Relaxed structures: Mn3Fe3Co2Ni4

The amount of Pt in Mn3Fe3Co2Ni4 was varied, by putting it in place of one Co atom (next to 4 Co, 4 Fe and 4 Mn) in cells of 48 and 24 atoms. In each cell the atoms and the lattice relaxed.

Pt substituting for Co (next to 4 Co, 4 Fe and 4 Mn) in Mn3Fe3Co2Ni4 (P4mm), 12.5% Pt, spin-polarized, relaxed in PBEsol:
{"group": "I4mm", "cell": {"a": 4.9, "c": 42.423}, "sites": [["Co", "2a", 0, 0, 0.3752], ["Co", "2a", 0, 0, 0.8734], ["Co", "2a", 0, 0, 0.9568], ["Co", "4b", 0, 0.5, 0.3743], ["Co", "4b", 0, 0.5, 0.4555], ["Fe", "8c", 0.2467, 0.2467, 0.9999], ["Fe", "8c", 0.2498, 0.2498, 0.7507], ["Fe", "8c", 0.2498, 0.2498, 0.5834], ["Mn", "8c", 0.233, 0.233, 0.9154], ["Mn", "8c", 0.2474, 0.2474, 0.3343], ["Mn", "8c", 0.2499, 0.2499, 0.1671], ["Ni", "2a", 0, 0, 0.0417], ["Ni", "2a", 0, 0, 0.1258], ["Ni", "2a", 0, 0, 0.2086], ["Ni", "2a", 0, 0, 0.2928], ["Ni", "2a", 0, 0, 0.5414], ["Ni", "2a", 0, 0, 0.6258], ["Ni", "2a", 0, 0, 0.7085], ["Ni", "2a", 0, 0, 0.7932], ["Ni", "4b", 0, 0.5, 0.0415], ["Ni", "4b", 0, 0.5, 0.1258], ["Ni", "4b", 0, 0.5, 0.2086], ["Ni", "4b", 0, 0.5, 0.293], ["Pt", "2a", 0, 0, 0.4557]]}

Pt substituting for Co (next to 4 Co, 4 Fe and 4 Mn) in Mn3Fe3Co2Ni4 (P4mm), 25% Pt, spin-polarized, relaxed in PBEsol:
24
Lattice="-2.4591 2.4591 0 -2.4591 -2.4591 0 2.4591 0 21.2972" pbc="T T T"
Fe -2.459 0 0.018
Fe 0 0 0.018
Ni -1.23 -1.23 1.802
Ni -1.23 1.23 1.802
Mn -2.459 0 3.552
Mn 0 0 3.552
Co -1.23 -1.23 5.26
Co -1.23 1.23 5.253
Mn -2.459 0 6.972
Mn 0 0 6.972
Co -1.23 1.23 8.714
Pt -1.23 -1.23 8.813
Fe -2.459 0 10.71
Fe 0 0 10.71
Ni -1.23 -1.23 12.471
Ni -1.23 1.23 12.471
Fe -2.459 0 14.242
Fe 0 0 14.242
Ni -1.23 -1.23 16.036
Ni -1.23 1.23 16.034
Mn -2.459 0 17.781
Mn 0 0 17.781
Ni -1.23 -1.23 19.531
Ni -1.23 1.23 19.531
